Computed properties of Hf2Ge3SiN8 (R-3m)

Hf2Ge3SiN8 was derived from Ge5SiN8 (R-3m; itself made from Ge3N4 by substitution) by replacing 40% of the Ge by Hf in an ordered pattern.

Method
PBEsol: plane-wave DFT (VASP), gave the structure
HSE06@PBE: hybrid DFT (GPAW), at the PBEsol geometry
SevenNet-l3i5: machine-learned potential, relaxed for itself

Computing times, on virtual CPUs of a shared server
Method | k-points | One run
PBEsol (VASP) | 6×6×6 | not given
HSE06@PBE (GPAW) | 3×3×3 | 2.4 min on 4 CPUs
SevenNet-l3i5 | n/a | 1.1 s on 1 CPU
One run is the wall time to compute the 14-atom cell from scratch, at fixed geometry with those k-points, plus any analysis of its bands, orbitals and charges, which differs between methods.

Structure
data_Hf2Ge3SiN8
_symmetry_space_group_name_H-M 'R-3m'
_symmetry_Int_Tables_number 166
_cell_length_a 5.996
_cell_length_b 5.996
_cell_length_c 14.504
_cell_angle_alpha 90
_cell_angle_beta 90
_cell_angle_gamma 120
loop_
_atom_site_label
_atom_site_fract_x
_atom_site_fract_y
_atom_site_fract_z
N1 0.1871 0.3742 0.083
N2 0 0 0.2635
Si1 0 0 0.5
Ge1 0 0.5 0
Hf1 0 0 0.1251

Hf has 4 N at 2.01 to 2.04 Å; Si has 6 N at 1.94 Å; Ge has 6 N at 2.01 to 2.03 Å.

Stability
At 0 K, SevenNet-l3i5 finds no imaginary vibration at the zone centre.

Properties
Band gap (eV): PBEsol gives 2.12, HSE06@PBE gives 3.16
Formation energy (eV/atom): PBEsol gives −0.688, SevenNet-l3i5 gives −0.530
Volume per atom (Å³): PBEsol gives 10.75, SevenNet-l3i5 gives 11.16
Bulk modulus (GPa): SevenNet-l3i5 gives 222
Harmonic-mean electron mass (m_e): PBEsol gives 0.670
Harmonic-mean hole mass (m_e): PBEsol gives 0.82

In PBEsol the gap is direct; the valence edge is mainly N p; the conduction edge is mainly Ge s, Hf p and N p.